Relaxed structures: Ti2SiGe

In Ti2SiGe, every Ti atom was replaced by V, Hf or Ta. Each began in the structure of Ti2SiGe, and the atoms and the lattice relaxed within its symmetry.

Ti2SiGe (Pmc21), relaxed in PBEsol (GPAW):
{"group": "Pmc2_1", "cell": {"a": 3.676, "b": 5.024, "c": 6.535}, "sites": [["Ge", "2a", 0, 0.0959, 0.9536], ["Si", "2b", 0.5, 0.4036, 0.0473], ["Ti", "2a", 0, 0.3856, 0.3228], ["Ti", "2b", 0.5, 0.1225, 0.6763]]}

Ti2SiGe (Pmc21), relaxed in r2SCAN (VASP):
{"group": "Pmc2_1", "cell": {"a": 3.68, "b": 5.052, "c": 6.603}, "sites": [["Ge", "2a", 0, 0.0984, 0.9537], ["Si", "2b", 0.5, 0.4017, 0.0474], ["Ti", "2a", 0, 0.3843, 0.3231], ["Ti", "2b", 0.5, 0.1243, 0.6758]]}

V2SiGe (Pmc21), spin-polarized, unstable to distortion according to a learned potential, relaxed in r2SCAN (VASP) (doubtful):
{"group": "Pmc2_1", "cell": {"a": 3.887, "b": 4.795, "c": 5.941}, "sites": [["Ge", "2a", 0, 0.089, 0.9528], ["Si", "2b", 0.5, 0.4099, 0.0484], ["V", "2a", 0, 0.4014, 0.3203], ["V", "2b", 0.5, 0.1074, 0.6785]]}

Hf2SiGe (Pmc21), relaxed in r2SCAN (VASP):
{"group": "Pmc2_1", "cell": {"a": 3.834, "b": 5.27, "c": 6.906}, "sites": [["Ge", "2a", 0, 0.1027, 0.955], ["Hf", "2a", 0, 0.3826, 0.3231], ["Hf", "2b", 0.5, 0.1249, 0.6758], ["Si", "2b", 0.5, 0.3973, 0.046]]}

Ta2SiGe (Pmc21), unstable to distortion according to a learned potential, relaxed in r2SCAN (VASP):
{"group": "Pmc2_1", "cell": {"a": 4.03, "b": 4.964, "c": 6.352}, "sites": [["Ge", "2a", 0, 0.1015, 0.9554], ["Si", "2b", 0.5, 0.3924, 0.0453], ["Ta", "2a", 0, 0.3913, 0.3213], ["Ta", "2b", 0.5, 0.1183, 0.678]]}

V2SiGe (Pmc21), held on the lattice of Ti2SiGe, relaxed in PBEsol (GPAW):
{"group": "Pmc2_1", "cell": {"a": 3.676, "b": 5.024, "c": 6.535}, "sites": [["Ge", "2a", 0, 0.0858, 0.9515], ["Si", "2b", 0.5, 0.4109, 0.0497], ["V", "2a", 0, 0.3958, 0.3182], ["V", "2b", 0.5, 0.1189, 0.6806]]}

V2SiGe (Pmc21), held on the lattice of Ti2SiGe, relaxed in r2SCAN (VASP):
{"group": "Pmc2_1", "cell": {"a": 3.681, "b": 5.052, "c": 6.602}, "sites": [["Ge", "2a", 0, 0.0869, 0.9523], ["Si", "2b", 0.5, 0.4107, 0.0492], ["V", "2a", 0, 0.3961, 0.3164], ["V", "2b", 0.5, 0.12, 0.6821]]}
